Monoclinic GeCTe4 from first principles

GeCTe4 was built from SiCO4 (Cc; itself made from SiO2 by substitution) by replacing Si by Ge, then replacing O by Te.

Method
PBE: plane-wave DFT (GPAW), gave the structure
r2SCANh: hybrid DFT (VASP), at the PBE geometry
MACE-MPA-0: machine-learned potential, relaxed for itself

Computing times, on virtual CPUs of a shared server
Method | k-points | One run
PBE (GPAW) | 3×3×5 | 5.4 min on 6 CPUs
r2SCANh (VASP) | 2×2×3 | not given
MACE-MPA-0 | n/a | under 1 s on 1 CPU
One run is the wall time to compute the 12-atom cell from scratch, at fixed geometry with those k-points, plus any analysis of its bands, orbitals and charges, which differs between methods.

The cell's proportions changed by 25% as it relaxed. The r2SCANh k-mesh misses a band edge, which was reached by a step of 0.33 eV along the PBE bands. Spin-orbit coupling is left out of the properties listed below, though the crystal holds Te. The formation energy's elemental references include diamond-cubic C. In PBE, the conduction edge lies off the points of symmetry and was only roughly located, which at times puts the electron mass 10% or more off.

Structure
data_GeCTe4
_symmetry_space_group_name_H-M 'Cc'
_symmetry_Int_Tables_number 9
_cell_length_a 13.547
_cell_length_b 9.666
_cell_length_c 6.322
_cell_angle_alpha 90
_cell_angle_beta 106.63
_cell_angle_gamma 90
loop_
_atom_site_label
_atom_site_fract_x
_atom_site_fract_y
_atom_site_fract_z
C1 0.1481 0.4224 0.4038
Te1 0.1071 0.6192 0.2193
Te2 0.3064 0.384 0.4014
Te3 0.2798 0.104 0.9226
Te4 0.051 0.2581 0.2074
Ge1 0.3576 0.1384 0.5901

Properties
Method | Band gap (eV) | Formation energy (eV/atom) | Volume per atom (Å³) | Harmonic-mean electron mass (m_e)
PBE | 0.32 | 0.468 | 33.05 | 0.514
r2SCANh | 0.91 | n/a | n/a | n/a
MACE-MPA-0 | n/a | 0.451 | 33.17 | n/a

In PBE the gap is indirect; the valence edge is mainly Te p; the conduction edge is mainly Te p.

Stability
At 0 K, MACE-MPA-0 finds almost no stiffness against one strain. In PBE it is unstable against its elements.